Relaxed structures: MoSTe

One point defect at a time was put into strained MoSTe: S vacancy; Mo vacancy; Te vacancy. The perfect cell has 24 atoms. Its lattice was held, and the atoms relaxed.

A neutral S vacancy in MoSTe (P-3m1), under -0.8% of biaxial strain in the (0001) plane (on the ordered crystal's own axes), 24-atom cell, spin-polarized, relaxed in PBE+D3(BJ) (GPAW):
{"group": "P3m1", "cell": {"a": 6.585, "c": 12.947}, "sites": [["Mo", "1a", 0, 0, 0.2751], ["Mo", "1c", "2/3", "1/3", 0.7245], ["Mo", "3d", 0.0001, 0.5, 0.2752], ["Mo", "3d", 0.1653, 0.3306, 0.7248], ["S", "1c", "2/3", "1/3", 0.3902], ["S", "3d", 0.1666, 0.3332, 0.39], ["S", "3d", 0.5007, 0.0014, 0.6118], ["Te", "1a", 0, 0, 0.8704], ["Te", "1c", "2/3", "1/3", 0.1271], ["Te", "3d", 0.0034, 0.5017, 0.8719], ["Te", "3d", 0.1667, 0.3333, 0.1267]]}

A neutral Mo vacancy in MoSTe (P-3m1), under -0.8% of biaxial strain in the (0001) plane (on the ordered crystal's own axes), 24-atom cell, relaxed in PBE+D3(BJ) (GPAW):
{"group": "P3m1", "cell": {"a": 6.585, "c": 12.947}, "sites": [["Mo", "1c", "2/3", "1/3", 0.7228], ["Mo", "3d", 0.0105, 0.5052, 0.2843], ["Mo", "3d", 0.1667, 0.3335, 0.7237], ["S", "1a", 0, 0, 0.6093], ["S", "1c", "2/3", "1/3", 0.3927], ["S", "3d", 0.001, 0.5005, 0.6088], ["S", "3d", 0.1576, 0.3152, 0.3828], ["Te", "1a", 0, 0, 0.8717], ["Te", "1c", "2/3", "1/3", 0.1376], ["Te", "3d", 0.1657, 0.3314, 0.1255], ["Te", "3d", 0.5005, 0.001, 0.8721]]}

A neutral Te vacancy in MoSTe (P-3m1), under -0.8% of biaxial strain in the (0001) plane (on the ordered crystal's own axes), 24-atom cell, spin-polarized, relaxed in PBE+D3(BJ) (GPAW):
{"group": "P3m1", "cell": {"a": 6.585, "c": 12.947}, "sites": [["Mo", "1a", 0, 0, 0.2752], ["Mo", "1c", "2/3", "1/3", 0.7249], ["Mo", "3d", 0.0002, 0.5001, 0.2742], ["Mo", "3d", 0.1592, 0.3185, 0.7258], ["S", "1a", 0, 0, 0.6072], ["S", "1c", "2/3", "1/3", 0.389], ["S", "3d", 0.008, 0.504, 0.6128], ["S", "3d", 0.167, 0.334, 0.3891], ["Te", "1c", "2/3", "1/3", 0.1263], ["Te", "3d", 0.1659, 0.3318, 0.126], ["Te", "3d", 0.5007, 0.0014, 0.8732]]}
